LiSr2Ca2GaAs4 (Cm)

This crystal was modelled from LiCa4GaAs4 (Cm; itself made from Ba2CdAs2 by substitution) by replacing 50% of the Ca by Sr in an ordered pattern.

How was it computed?
PBE: plane-wave DFT (our DFT code), gave the structure
HSE06@PBE: hybrid DFT (GPAW), at the PBE geometry
PET-OMat-S: machine-learned potential, relaxed for itself
r2SCAN: meta-GGA DFT (GPAW), at the PBE geometry

Computing times, on virtual CPUs of a shared Intel Xeon (Granite Rapids) server
Method | k-points | One run
PBE (our DFT code) | 6×3×6 | not given
r2SCAN (GPAW) | 6×3×6 | 12 min on 4 CPUs
HSE06@PBE (GPAW) | 3×2×3 | 3.1 min on 2 CPUs
PET-OMat-S | n/a | under 1 s on 1 CPU
One run is the wall time to compute the 10-atom cell from scratch, at fixed geometry with those k-points, plus any analysis of its bands, orbitals and charges, which differs between methods.

Where are the atoms?
The crystal is monoclinic (Cm). Its primitive cell in POSCAR format:
LiSr2Ca2GaAs4
1.0
0 4.3366 0
-7.4543 0 0.056
-0.0192 -2.1683 8.1693
Li Sr Ca Ga As
1 2 2 1 4
Direct
0.0964 0.9182 0.1927
0.2884 0.0991 0.5768
0.5383 0.2611 0.0765
0.6999 0.6122 0.3997
0.4766 0.7841 0.9532
0.9102 0.4156 0.8204
0.0574 0.5645 0.1147
0.932 0.0681 0.8639
0.3338 0.527 0.6675
0.6672 0.9822 0.3345

What is known of its stability?
At 0 K, PET-OMat-S finds no imaginary vibration in a supercell of 20 atoms. Its PBE energy of mixing from LiCa4GaAs4 and LiSr4GaAs4 in the Cm structure is +16 meV/atom.

What does the calculation predict?
Property | Method and value
Band gap (eV) | PBE gives 0.14, HSE06@PBE gives 0.56, r2SCAN gives 0.38
Formation energy (eV/atom) | PBE gives −0.984, PET-OMat-S gives −0.974
Volume per atom (Å³) | PBE gives 26.41, PET-OMat-S gives 26.54
Bulk modulus (GPa) | PET-OMat-S gives 38

The PBE gap is so narrow that the bands may be crossed or inverted.